Relaxed structures from a DFT study of Nb on Si's site in SiC (F-43m)

They can include metastable forms and reference structures, such as a clean host or a free molecule. Learned potentials proposed many of the starting structures, and made any amorphous part.

A periodic cell (C36NbSi35, charge +1), relaxed in HSE06:
72
Lattice="0 -4.3567 8.7134 8.7134 0 4.3567 -4.3567 8.7134 0" pbc="T T T"
C -1.087 3.269 1.091
C 1.168 1.163 1.164
Si 2.217 -0.006 2.212
Si -0.004 2.214 2.211
Si -2.179 4.357 2.186
Si 0.001 6.528 2.179
C 1.093 -1.087 3.267
C -1.087 1.093 3.261
C 3.287 1.095 3.283
C 1.098 3.281 3.282
C -1.089 5.445 3.269
C 3.263 5.448 3.271
C 1.089 7.623 3.268
Si 0.004 0.01 4.351
Si 4.363 0.002 4.365
Si 2.185 2.182 4.364
Si 6.503 2.217 4.365
Si -0.001 4.354 4.355
Si 4.349 4.363 4.362
Si -2.172 6.537 4.357
Si 2.144 6.505 4.353
C 3.27 -1.09 5.445
C 1.094 1.089 5.441
C 5.449 1.094 5.449
C -1.08 3.256 5.43
C -3.267 5.444 5.444
C 3.268 3.273 5.451
C 1.077 5.433 5.453
C 5.446 5.446 5.45
C 3.2 7.554 5.519
Si 4.355 -2.177 6.532
Si 0.009 -2.144 6.498
Si 2.183 0.005 6.529
Si 0.006 2.171 6.531
Si 4.353 2.184 6.54
Si -2.15 4.362 6.501
Si 2.175 4.351 6.542
Si 6.504 0.012 6.567
Si 4.367 6.503 6.572
C 1.096 -1.093 7.619
C 5.428 -1.096 7.631
C -1.075 1.072 7.621
C 3.266 1.09 7.621
C -3.198 3.193 7.556
C 1.083 3.263 7.624
C 5.445 3.268 7.627
C -1.094 5.443 7.618
C 3.264 5.43 7.641
Nb 0.001 -4.35 8.714
Si 6.53 -2.179 8.712
Si 2.215 -2.146 8.703
Si 0.01 -0.006 8.712
Si 4.354 0.004 8.709
Si -2.145 2.143 8.723
Si 2.173 2.173 8.708
Si 6.534 2.179 8.71
Si 4.355 4.348 8.72
Si -0.006 4.354 8.705
C 5.427 -3.265 9.789
C 3.28 -1.072 9.804
C 7.622 -1.075 9.782
C 1.088 1.086 9.802
C 5.45 1.081 9.789
C -1.089 3.264 9.802
C 3.262 3.26 9.806
Si 4.358 -2.171 10.892
Si 2.178 0.002 10.891
Si 6.537 0.002 10.887
Si 4.346 2.144 10.861
Si 2.143 4.349 10.858
C 7.55 -3.193 11.906
C 5.433 -1.069 11.979

A periodic cell (C36NbSi35, net moment 1 μB), relaxed in HSE06:
72
Lattice="0 -4.3567 8.7134 8.7134 0 4.3567 -4.3567 8.7134 0" pbc="T T T"
C -1.09 3.269 1.091
C 1.173 1.186 1.201
Si 2.208 0.005 2.216
Si 0.001 2.211 2.208
Si -2.18 4.358 2.182
Si 2.174 4.357 2.184
Si -0.004 6.534 2.179
C 1.093 -1.089 3.276
C -1.092 1.097 3.266
C 3.287 1.093 3.296
C 1.091 3.288 3.291
C -1.089 5.445 3.269
C 3.263 5.443 3.275
C 1.083 7.623 3.272
Si -0.004 0.009 4.348
Si 4.362 0 4.37
Si 2.178 2.183 4.366
Si 6.522 2.189 4.355
Si 0.001 4.358 4.361
Si 4.351 4.361 4.361
Si -2.175 6.535 4.359
Si 2.156 6.523 4.365
C 1.089 1.086 5.445
C -1.077 3.258 5.423
C -3.272 5.445 5.439
C 5.441 5.447 5.449
C 3.268 -1.092 5.452
C 5.446 1.088 5.452
C 3.266 3.27 5.452
C 1.074 5.437 5.457
C 3.179 7.545 5.548
Si -0.008 -2.155 6.511
Si 4.35 -2.182 6.542
Si 2.175 -0.002 6.535
Si -0.002 2.171 6.531
Si 4.355 2.18 6.537
Si -2.157 4.354 6.497
Si 2.174 4.353 6.543
Si 6.51 -0.001 6.561
Si 4.353 6.51 6.572
C -3.175 3.162 7.51
C 1.089 -1.095 7.625
C 5.421 -1.096 7.636
C -1.077 1.066 7.621
C 3.262 1.088 7.621
C 1.08 3.259 7.62
C 5.442 3.267 7.626
C -1.106 5.438 7.623
C 3.263 5.423 7.647
Si 2.193 -2.158 8.72
Si 6.524 -2.183 8.711
Si 0.004 -0.009 8.713
Si 4.348 -0.005 8.71
Si -2.156 2.148 8.71
Si 2.169 2.172 8.711
Si 6.531 2.178 8.71
Nb -4.315 4.333 8.714
Si 4.35 4.345 8.723
Si -0.01 4.354 8.703
C 5.421 -3.271 9.786
C 3.275 -1.073 9.808
C 7.618 -1.074 9.776
C 1.084 1.085 9.805
C 5.444 1.068 9.779
C -1.096 3.269 9.8
C 3.262 3.252 9.803
Si 4.354 -2.178 10.893
Si 6.531 -0.005 10.886
Si 4.351 2.138 10.86
Si 2.152 4.354 10.872
C 7.543 -3.193 11.886
C 5.433 -1.08 11.983

A periodic cell (C36NbSi35, net moment 1 μB), relaxed in HSE06:
72
Lattice="0 -4.3567 8.7134 8.7134 0 4.3567 -4.3567 8.7134 0" pbc="T T T"
C -1.086 3.272 1.089
C 1.178 1.177 1.18
Si 2.21 0.008 2.207
Si 0.011 2.207 2.192
Si -2.176 4.36 2.182
Si 2.18 4.359 2.18
Si 0.001 6.534 2.178
C 1.095 -1.087 3.27
C -1.085 1.099 3.26
C 3.294 1.093 3.291
C 1.098 3.284 3.284
C -1.087 5.447 3.268
C 3.266 5.454 3.272
C 1.088 7.623 3.269
Si 0.002 0.011 4.346
Si 4.369 0.004 4.368
Si -2.174 2.181 4.35
Si 2.186 2.184 4.361
Si 6.523 2.205 4.352
Si 0.005 4.355 4.353
Si 4.35 4.368 4.359
Si -2.174 6.539 4.357
Si 2.147 6.514 4.363
Nb 4.365 8.644 4.356
C 3.272 -1.088 5.446
C 1.095 1.089 5.44
C -1.071 3.26 5.42
C -3.269 5.449 5.443
C 5.445 5.451 5.448
C 5.451 1.096 5.452
C 3.269 3.275 5.451
C 1.072 5.434 5.454
C 3.158 7.535 5.563
Si -0.004 -2.153 6.518
Si 4.351 -2.177 6.538
Si 2.182 0.002 6.532
Si 0.006 2.174 6.527
Si 4.356 2.185 6.538
Si -2.147 4.359 6.494
Si 2.174 4.354 6.541
Si 6.502 0.006 6.572
Si 4.357 6.51 6.574
C -3.153 3.17 7.508
C 1.095 -1.09 7.62
C 5.419 -1.093 7.639
C -1.068 1.068 7.619
C 3.266 1.092 7.622
C 1.082 3.264 7.622
C 5.446 3.27 7.626
C -1.1 5.446 7.618
C 3.263 5.426 7.646
Si 2.191 -2.155 8.718
Si 6.525 -2.177 8.713
Si 0.012 -0.009 8.712
Si 4.351 0 8.713
Si -2.145 2.149 8.71
Si 2.174 2.177 8.71
Si -0.012 4.358 8.701
Si 4.356 4.35 8.724
C 5.418 -3.266 9.782
C 3.279 -1.072 9.805
C 7.623 -1.074 9.779
C 1.091 1.088 9.803
C 5.45 1.078 9.78
C -1.089 3.265 9.801
C 3.263 3.261 9.805
Si 4.356 -2.17 10.893
Si 6.537 0.001 10.885
Si 4.358 2.15 10.86
Si 2.149 4.363 10.866
C 7.538 -3.183 11.891
C 5.431 -1.069 11.981

A periodic cell (C36NbSi35, charge -1, net moment 2 μB), relaxed in HSE06:
72
Lattice="0 -4.3567 8.7134 8.7134 0 4.3567 -4.3567 8.7134 0" pbc="T T T"
C -1.09 3.274 1.088
C 1.19 1.187 1.186
Si 2.202 0.01 2.205
Si 0.011 2.205 2.185
Si -2.18 4.36 2.18
Si 2.18 4.359 2.179
Si -0.003 6.538 2.18
C 1.09 -1.084 3.273
C -1.084 1.097 3.259
C 3.292 1.094 3.295
C 1.095 3.285 3.279
C -1.091 5.447 3.269
C 3.262 5.455 3.274
C 1.075 7.625 3.271
Si -2.174 2.18 4.349
Si -0.002 0.008 4.352
Si 4.364 0.004 4.374
Si 2.183 2.187 4.361
Si 6.523 2.193 4.351
Si 0.006 4.354 4.352
Si 4.349 4.37 4.359
Si -2.181 6.54 4.359
Si 2.146 6.531 4.366
C 3.267 -1.091 5.45
C 1.092 1.091 5.442
C -1.069 3.261 5.415
C -3.273 5.445 5.443
C 5.442 5.452 5.449
C 5.443 1.098 5.454
C 3.266 3.275 5.451
C 1.072 5.431 5.45
C 3.15 7.547 5.543
Si -0.012 -2.167 6.531
Si 4.355 -2.177 6.537
Si 2.176 0 6.533
Si 0.003 2.178 6.529
Si 4.353 2.185 6.537
Si -2.145 4.357 6.491
Si 2.174 4.357 6.538
Si 6.505 0.004 6.555
Si 4.35 6.529 6.558
C -3.137 3.155 7.492
C 1.094 -1.092 7.622
C 5.423 -1.092 7.636
C -1.067 1.067 7.62
C 3.262 1.091 7.623
C 1.085 3.265 7.622
C 5.444 3.269 7.627
C -1.098 5.445 7.619
C 3.265 5.431 7.642
Si 2.192 -2.154 8.722
Si 6.528 -2.177 8.713
Si 0.01 -0.01 8.714
Si 4.355 0 8.711
Si -2.144 2.15 8.714
Si 2.172 2.179 8.714
Nb -4.292 4.272 8.709
Si -0.009 4.36 8.704
Si 4.351 4.351 8.721
C 5.425 -3.267 9.784
C 3.284 -1.067 9.804
C 7.622 -1.078 9.785
C 1.087 1.088 9.805
C 5.45 1.075 9.777
C -1.086 3.269 9.802
C 3.263 3.261 9.807
Si 4.358 -2.171 10.893
Si 6.535 0 10.887
Si 4.359 2.149 10.86
Si 2.152 4.362 10.884
C 7.529 -3.195 11.913
C 5.432 -1.065 11.982

A periodic cell (C36NbSi35, charge -3), relaxed in HSE06:
72
Lattice="0 -4.3567 8.7134 8.7134 0 4.3567 -4.3567 8.7134 0" pbc="T T T"
C -1.089 3.288 1.1
C 1.171 1.196 1.151
Si 2.186 0.015 2.179
Si 0.019 2.209 2.172
Si -2.178 4.37 2.189
Si 0.007 6.551 2.185
C 1.104 -1.076 3.284
C -1.078 1.106 3.263
C 3.285 1.096 3.293
C 1.098 3.285 3.282
C -1.084 5.457 3.275
C 3.264 5.456 3.275
C 1.073 7.635 3.276
Si 0.006 0.012 4.357
Si 4.367 0.014 4.376
Si -2.17 2.187 4.357
Si 2.186 2.195 4.361
Si 6.537 2.206 4.359
Si 0.01 4.356 4.356
Si 4.353 4.378 4.364
Si 2.141 6.54 4.359
Si -2.175 6.552 4.37
Nb 4.417 8.537 4.352
C 1.096 1.099 5.445
C -1.069 3.271 5.422
C 1.078 5.433 5.449
C 3.278 -1.082 5.459
C 5.446 1.11 5.458
C 3.271 3.281 5.455
C -3.268 5.456 5.454
C 5.447 5.456 5.457
C 3.133 7.534 5.55
Si 4.37 -2.168 6.541
Si 2.18 0.009 6.537
Si 0.005 2.185 6.535
Si 4.36 2.197 6.544
Si -2.141 4.371 6.509
Si 2.18 4.363 6.541
Si -0.005 -2.161 6.561
Si 6.508 0.014 6.556
Si 4.369 6.545 6.567
C -3.111 3.137 7.491
C 1.106 -1.077 7.625
C 5.434 -1.082 7.646
C -1.061 1.07 7.63
C 3.268 1.099 7.629
C 1.089 3.27 7.624
C 5.45 3.277 7.638
C 3.272 5.44 7.645
C -1.08 5.454 7.625
Si 2.184 -2.156 8.721
Si 6.537 -2.168 8.722
Si 0.018 -0.007 8.722
Si 4.36 0.006 8.719
Si -2.13 2.162 8.732
Si 2.174 2.187 8.718
Si 0.006 4.369 8.713
Si 4.357 4.362 8.73
C 5.444 -3.261 9.795
C 3.292 -1.07 9.806
C 7.63 -1.076 9.793
C 1.095 1.091 9.812
C 5.456 1.081 9.785
C -1.065 3.275 9.809
C 3.262 3.271 9.81
Si 4.363 -2.167 10.899
Si 2.187 -0.001 10.893
Si 6.539 0.002 10.9
Si 4.355 2.159 10.861
Si 2.175 4.375 10.917
C 7.551 -3.176 11.954
C 5.431 -1.06 11.99

A periodic cell (C36NbSi35, charge -2, net moment 3 μB), relaxed in HSE06:
72
Lattice="0 -4.3567 8.7134 8.7134 0 4.3567 -4.3567 8.7134 0" pbc="T T T"
C -1.088 3.278 1.095
C 1.171 1.188 1.175
Si 2.183 0.018 2.185
Si 0.017 2.192 2.182
Si -2.177 4.364 2.185
Si 2.181 4.359 2.181
Si -0.002 6.54 2.184
C 1.094 -1.084 3.275
C -1.084 1.098 3.261
C 3.285 1.092 3.286
C 1.094 3.288 3.282
C -1.09 5.449 3.275
C 3.257 5.452 3.274
C 1.077 7.629 3.276
Si 0.001 0.016 4.344
Si 4.361 0.01 4.372
Si -2.171 2.174 4.352
Si 2.182 2.185 4.356
Si 6.519 2.211 4.355
Si 0.003 4.354 4.356
Si 4.345 4.377 4.363
Si -2.18 6.539 4.362
Si 2.148 6.527 4.375
C 1.094 1.092 5.441
C -1.073 3.259 5.418
C 3.269 -1.089 5.452
C 5.447 1.097 5.453
C 3.267 3.274 5.452
C -3.272 5.445 5.452
C 1.064 5.426 5.452
C 5.445 5.448 5.454
C 3.161 7.523 5.554
Si -0.01 -2.15 6.528
Si 2.18 0.007 6.536
Si 6.528 -0.002 6.547
Si 0.001 2.171 6.531
Si 4.357 2.183 6.538
Si -2.149 4.35 6.512
Si 2.174 4.358 6.54
Si -0.001 6.532 6.538
Si 4.349 6.529 6.564
C -3.117 3.123 7.5
C 1.103 -1.088 7.623
C 5.426 -1.09 7.631
C -1.058 1.053 7.623
C 3.266 1.095 7.626
C 1.084 3.262 7.624
C 5.446 3.269 7.632
C -1.092 5.442 7.618
C 3.266 5.422 7.646
Si 2.187 -2.172 8.726
Si 6.528 -2.177 8.71
Si 0.018 -0.013 8.718
Si 4.356 -0.002 8.71
Si -2.134 2.143 8.714
Si 2.173 2.178 8.72
Si -0.011 4.361 8.705
Si 4.353 4.352 8.729
C 5.423 -3.266 9.782
C 3.283 -1.068 9.8
C 7.625 -1.071 9.772
C 1.09 1.089 9.81
C 5.451 1.069 9.774
C -1.083 3.267 9.803
C 3.264 3.264 9.817
Si 4.353 -2.17 10.891
Si 6.537 -0.001 10.888
Si 4.361 2.138 10.862
Si 2.152 4.376 10.89
C 7.514 -3.142 11.892
C 5.421 -1.057 11.984
Nb 4.374 4.28 12.99

A periodic cell (C36NbSi35, charge +1), relaxed in DD-RSH-CAM:
72
Lattice="0 -4.3567 8.7134 8.7134 0 4.3567 -4.3567 8.7134 0" pbc="T T T"
C -1.087 3.269 1.091
C 1.167 1.163 1.163
Si 2.217 -0.006 2.212
Si -0.004 2.214 2.211
Si -2.179 4.357 2.186
Si 0.001 6.528 2.179
C 1.093 -1.087 3.267
C -1.088 1.093 3.261
C 3.287 1.095 3.283
C 1.098 3.281 3.283
C -1.089 5.445 3.269
C 3.263 5.448 3.271
C 1.089 7.623 3.268
Si 0.004 0.01 4.351
Si 4.363 0.002 4.365
Si 2.185 2.182 4.364
Si 6.503 2.217 4.366
Si -0.001 4.354 4.355
Si 4.349 4.363 4.362
Si -2.172 6.537 4.357
Si 2.145 6.505 4.352
C 3.27 -1.09 5.445
C 1.093 1.089 5.441
C 5.448 1.094 5.449
C -1.08 3.255 5.43
C -3.267 5.444 5.444
C 3.268 3.273 5.451
C 1.077 5.433 5.453
C 5.446 5.446 5.45
C 3.201 7.555 5.518
Si 4.355 -2.177 6.532
Si 0.01 -2.144 6.499
Si 2.183 0.005 6.529
Si 0.005 2.172 6.531
Si 4.353 2.184 6.54
Si -2.15 4.362 6.501
Si 2.175 4.352 6.542
Si 6.504 0.011 6.567
Si 4.367 6.504 6.572
C 1.096 -1.093 7.619
C 5.428 -1.096 7.631
C -1.075 1.072 7.621
C 3.266 1.09 7.621
C -3.199 3.194 7.557
C 1.083 3.263 7.624
C 5.445 3.268 7.627
C -1.094 5.443 7.618
C 3.264 5.43 7.641
Nb 0.001 -4.35 8.714
Si 6.53 -2.179 8.712
Si 2.215 -2.146 8.703
Si 0.01 -0.006 8.712
Si 4.354 0.004 8.709
Si -2.146 2.143 8.723
Si 2.173 2.173 8.708
Si 6.534 2.179 8.71
Si 4.355 4.348 8.72
Si -0.005 4.354 8.705
C 5.427 -3.265 9.788
C 3.281 -1.072 9.804
C 7.622 -1.075 9.783
C 1.088 1.086 9.802
C 5.45 1.081 9.789
C -1.089 3.264 9.802
C 3.262 3.26 9.806
Si 4.358 -2.171 10.892
Si 2.178 0.002 10.891
Si 6.537 0.002 10.887
Si 4.346 2.144 10.861
Si 2.143 4.349 10.858
C 7.551 -3.194 11.908
C 5.432 -1.069 11.979

A periodic cell (C36NbSi35, net moment 1 μB), relaxed in DD-RSH-CAM:
72
Lattice="0 -4.3567 8.7134 8.7134 0 4.3567 -4.3567 8.7134 0" pbc="T T T"
C -1.089 3.267 1.089
C 1.174 1.184 1.201
Si 2.211 0.005 2.215
Si 0.005 2.214 2.208
Si -2.18 4.355 2.182
Si 2.176 4.359 2.186
Si -0.002 6.531 2.181
C 1.092 -1.091 3.271
C -1.089 1.095 3.261
C 3.291 1.091 3.296
C 1.095 3.288 3.293
C -1.091 5.444 3.269
C 3.262 5.448 3.276
C 1.085 7.621 3.274
Si -0.001 0.01 4.345
Si 4.366 0.001 4.372
Si 2.184 2.184 4.366
Si 6.52 2.194 4.351
Si 0.002 4.358 4.359
Si 4.349 4.363 4.361
Si -2.178 6.534 4.357
Si 2.154 6.52 4.371
C 3.267 -1.092 5.447
C 1.091 1.087 5.442
C -1.075 3.257 5.421
C -3.271 5.443 5.44
C 5.442 5.446 5.45
C 5.45 1.09 5.452
C 3.267 3.272 5.454
C 1.071 5.434 5.46
C 3.177 7.541 5.557
Si -0.006 -2.152 6.507
Si 4.348 -2.18 6.54
Si 2.179 0 6.532
Si 0.001 2.171 6.529
Si 4.354 2.179 6.539
Si -2.155 4.351 6.497
Si 2.172 4.351 6.545
Si 6.504 -0.003 6.565
Si 4.351 6.503 6.575
C -3.177 3.165 7.509
C 1.092 -1.094 7.622
C 5.417 -1.098 7.64
C -1.074 1.067 7.62
C 3.262 1.088 7.623
C 1.078 3.26 7.624
C 5.443 3.265 7.627
C -1.107 5.439 7.621
C 3.259 5.419 7.652
Si 2.193 -2.158 8.721
Si 6.523 -2.181 8.715
Si 0.006 -0.011 8.712
Si 4.348 -0.004 8.713
Si -2.157 2.148 8.708
Si 2.171 2.173 8.711
Si 6.535 2.175 8.707
Nb -4.327 4.331 8.714
Si 4.351 4.343 8.725
Si -0.018 4.353 8.704
C 5.414 -3.271 9.783
C 3.275 -1.073 9.808
C 7.621 -1.071 9.773
C 1.086 1.084 9.804
C 5.445 1.07 9.779
C -1.096 3.263 9.802
C 3.258 3.256 9.806
Si 4.354 -2.174 10.895
Si 6.534 -0.002 10.883
Si 4.351 2.139 10.859
Si 2.145 4.359 10.87
C 7.543 -3.189 11.881
C 5.432 -1.072 11.981

A periodic cell (C36NbSi35, net moment 1 μB), relaxed in DD-RSH-CAM:
72
Lattice="0 -4.3567 8.7134 8.7134 0 4.3567 -4.3567 8.7134 0" pbc="T T T"
C -1.086 3.272 1.089
C 1.178 1.177 1.18
Si 2.21 0.008 2.207
Si 0.011 2.207 2.192
Si -2.176 4.36 2.182
Si 2.18 4.359 2.18
Si 0.001 6.534 2.178
C 1.095 -1.087 3.27
C -1.085 1.099 3.26
C 3.294 1.093 3.291
C 1.098 3.284 3.284
C -1.087 5.447 3.268
C 3.266 5.454 3.272
C 1.088 7.623 3.269
Si 0.002 0.011 4.346
Si 4.369 0.004 4.368
Si -2.174 2.181 4.35
Si 2.186 2.184 4.361
Si 6.523 2.205 4.352
Si 0.005 4.355 4.353
Si 4.35 4.368 4.359
Si -2.174 6.539 4.357
Si 2.147 6.514 4.363
Nb 4.365 8.644 4.356
C 3.272 -1.088 5.446
C 1.095 1.089 5.44
C -1.071 3.26 5.42
C -3.269 5.449 5.443
C 5.445 5.451 5.448
C 5.451 1.096 5.452
C 3.269 3.275 5.451
C 1.072 5.434 5.454
C 3.158 7.535 5.563
Si -0.004 -2.153 6.518
Si 4.351 -2.177 6.538
Si 2.182 0.002 6.532
Si 0.006 2.174 6.527
Si 4.356 2.185 6.538
Si -2.147 4.359 6.494
Si 2.174 4.354 6.541
Si 6.502 0.006 6.572
Si 4.357 6.51 6.574
C -3.153 3.17 7.508
C 1.095 -1.09 7.62
C 5.419 -1.093 7.639
C -1.068 1.068 7.619
C 3.266 1.092 7.622
C 1.082 3.264 7.622
C 5.446 3.27 7.626
C -1.1 5.446 7.618
C 3.263 5.426 7.646
Si 2.191 -2.155 8.718
Si 6.525 -2.177 8.713
Si 0.012 -0.009 8.712
Si 4.351 0 8.713
Si -2.145 2.149 8.71
Si 2.174 2.177 8.71
Si -0.012 4.358 8.701
Si 4.356 4.35 8.724
C 5.418 -3.266 9.782
C 3.279 -1.072 9.805
C 7.623 -1.074 9.779
C 1.091 1.088 9.803
C 5.45 1.078 9.78
C -1.089 3.265 9.801
C 3.263 3.261 9.805
Si 4.356 -2.17 10.893
Si 6.537 0.001 10.885
Si 4.358 2.15 10.86
Si 2.149 4.363 10.866
C 7.538 -3.183 11.891
C 5.431 -1.069 11.981

A periodic cell (C36NbSi35, charge -1, net moment 2 μB), relaxed in DD-RSH-CAM:
72
Lattice="0 -4.3567 8.7134 8.7134 0 4.3567 -4.3567 8.7134 0" pbc="T T T"
C -1.089 3.273 1.087
C 1.186 1.179 1.185
Si 2.206 0.009 2.205
Si 0.011 2.204 2.185
Si -2.179 4.36 2.179
Si 2.18 4.36 2.179
Si -0.002 6.538 2.179
C 1.09 -1.084 3.272
C -1.083 1.096 3.26
C 3.291 1.094 3.296
C 1.096 3.284 3.279
C -1.09 5.447 3.268
C 3.264 5.454 3.274
C 1.076 7.625 3.273
Si -2.173 2.18 4.349
Si -0.001 0.008 4.354
Si 4.363 0.004 4.375
Si 2.183 2.186 4.363
Si 6.525 2.192 4.352
Si 0.007 4.354 4.352
Si 4.351 4.368 4.359
Si -2.181 6.54 4.359
Si 2.149 6.529 4.366
C 1.092 1.091 5.444
C -1.068 3.261 5.414
C 3.267 3.275 5.45
C -3.273 5.445 5.442
C 5.444 5.452 5.446
C 3.266 -1.092 5.45
C 5.444 1.097 5.453
C 1.073 5.433 5.45
C 3.152 7.55 5.544
Si -0.011 -2.165 6.528
Si 4.354 -2.177 6.537
Si 2.175 -0.001 6.534
Si 0.003 2.179 6.529
Si 4.353 2.185 6.536
Si -2.143 4.358 6.49
Si 2.175 4.357 6.537
Si 6.503 0.006 6.558
Si 4.353 6.526 6.557
C -3.143 3.166 7.497
C 1.094 -1.094 7.625
C 5.421 -1.091 7.637
C -1.068 1.069 7.621
C 3.263 1.091 7.623
C 1.086 3.265 7.622
C 5.445 3.269 7.625
C -1.098 5.444 7.62
C 3.265 5.432 7.641
Si 2.192 -2.157 8.724
Si 6.526 -2.176 8.713
Si 0.011 -0.009 8.714
Si 4.354 0 8.714
Si -2.145 2.154 8.712
Si 2.173 2.179 8.715
Nb -4.309 4.277 8.713
Si -0.008 4.359 8.704
Si 4.352 4.351 8.719
C 5.425 -3.267 9.784
C 3.282 -1.068 9.804
C 7.621 -1.078 9.786
C 1.088 1.088 9.805
C 5.451 1.077 9.778
C -1.085 3.268 9.8
C 3.265 3.262 9.806
Si 4.357 -2.172 10.893
Si 6.535 0.001 10.887
Si 4.359 2.15 10.86
Si 2.149 4.36 10.88
C 7.53 -3.199 11.909
C 5.434 -1.068 11.981

A periodic cell (C36NbSi35, charge -3), relaxed in DD-RSH-CAM:
72
Lattice="0 -4.3567 8.7134 8.7134 0 4.3567 -4.3567 8.7134 0" pbc="T T T"
C 1.169 1.194 1.149
C -1.088 3.287 1.099
Si 2.187 0.015 2.18
Si 0.018 2.21 2.173
Si -2.177 4.369 2.189
Si 0.007 6.551 2.185
C 1.103 -1.076 3.283
C -1.077 1.105 3.263
C 3.284 1.096 3.292
C 1.098 3.285 3.282
C -1.084 5.457 3.275
C 3.264 5.456 3.276
C 1.074 7.635 3.277
Si 0.006 0.012 4.358
Si 4.366 0.013 4.376
Si -2.17 2.187 4.357
Si 2.185 2.195 4.362
Si 6.536 2.207 4.359
Si 0.009 4.356 4.356
Si 4.353 4.377 4.364
Si 2.14 6.539 4.359
Si -2.175 6.551 4.369
Nb 4.415 8.543 4.353
C 1.095 1.099 5.446
C -1.07 3.27 5.423
C 1.077 5.433 5.449
C 3.277 -1.083 5.458
C 5.446 1.109 5.457
C 3.272 3.281 5.454
C -3.269 5.455 5.454
C 5.447 5.456 5.455
C 3.136 7.537 5.546
Si 4.369 -2.168 6.54
Si 2.18 0.009 6.537
Si 0.006 2.186 6.535
Si 4.36 2.196 6.544
Si -2.142 4.371 6.509
Si 2.179 4.362 6.541
Si -0.004 -2.159 6.56
Si 6.508 0.014 6.556
Si 4.368 6.543 6.567
C -3.116 3.142 7.497
C 1.105 -1.078 7.626
C 5.433 -1.082 7.645
C -1.061 1.071 7.63
C 3.269 1.098 7.629
C 1.09 3.27 7.625
C 5.45 3.276 7.637
C 3.271 5.44 7.644
C -1.081 5.453 7.626
Si 2.185 -2.155 8.721
Si 6.536 -2.168 8.721
Si 0.019 -0.006 8.722
Si 4.361 0.006 8.719
Si -2.13 2.162 8.732
Si 2.175 2.187 8.718
Si 0.007 4.369 8.713
Si 4.358 4.362 8.728
C 5.445 -3.261 9.796
C 3.292 -1.07 9.806
C 7.63 -1.077 9.794
C 1.096 1.092 9.812
C 5.456 1.081 9.786
C -1.066 3.276 9.808
C 3.263 3.272 9.811
Si 4.363 -2.166 10.899
Si 2.187 0 10.893
Si 6.539 0.003 10.9
Si 4.356 2.158 10.861
Si 2.175 4.374 10.916
C 7.554 -3.178 11.956
C 5.432 -1.061 11.989

A periodic cell (C36NbSi35, charge -2, net moment 1 μB), relaxed in DD-RSH-CAM:
72
Lattice="0 -4.3567 8.7134 8.7134 0 4.3567 -4.3567 8.7134 0" pbc="T T T"
C -1.088 3.278 1.094
C 1.171 1.19 1.173
Si 2.184 0.019 2.184
Si 0.017 2.195 2.183
Si -2.177 4.364 2.184
Si 2.181 4.359 2.181
Si -0.001 6.541 2.184
C 1.093 -1.084 3.273
C -1.084 1.098 3.259
C 3.284 1.092 3.286
C 1.094 3.289 3.282
C -1.089 5.449 3.274
C 3.258 5.454 3.274
C 1.079 7.631 3.276
Si 0.001 0.016 4.344
Si 4.361 0.01 4.372
Si -2.171 2.174 4.351
Si 2.182 2.185 4.357
Si 6.518 2.212 4.354
Si 0.003 4.353 4.357
Si 4.345 4.377 4.363
Si -2.181 6.539 4.361
Si 2.146 6.525 4.375
C 1.094 1.091 5.441
C -1.074 3.258 5.418
C 3.268 -1.09 5.452
C 5.448 1.096 5.452
C 3.267 3.273 5.452
C -3.273 5.444 5.452
C 1.063 5.424 5.452
C 5.446 5.448 5.453
C 3.162 7.521 5.552
Si -0.01 -2.15 6.526
Si 2.179 0.006 6.536
Si 6.527 -0.003 6.546
Si 0.002 2.171 6.531
Si 4.358 2.183 6.537
Si -2.151 4.348 6.513
Si 2.174 4.357 6.539
Si -0.002 6.531 6.538
Si 4.349 6.526 6.563
C -3.122 3.125 7.506
C 1.102 -1.089 7.623
C 5.426 -1.091 7.63
C -1.058 1.053 7.623
C 3.266 1.095 7.626
C 1.085 3.262 7.624
C 5.447 3.268 7.631
C -1.094 5.441 7.618
C 3.266 5.422 7.647
Si 2.189 -2.169 8.726
Si 6.528 -2.178 8.71
Si 0.019 -0.012 8.717
Si 4.357 -0.003 8.709
Si -2.134 2.143 8.714
Si 2.174 2.178 8.72
Si -0.01 4.361 8.705
Si 4.354 4.351 8.728
C 5.423 -3.266 9.782
C 3.284 -1.067 9.8
C 7.625 -1.07 9.772
C 1.09 1.089 9.81
C 5.451 1.068 9.774
C -1.083 3.268 9.803
C 3.265 3.264 9.818
Si 4.353 -2.17 10.891
Si 6.537 -0.001 10.888
Si 4.364 2.138 10.862
Si 2.153 4.377 10.89
C 7.517 -3.143 11.896
C 5.421 -1.057 11.984
Nb 4.374 4.286 13
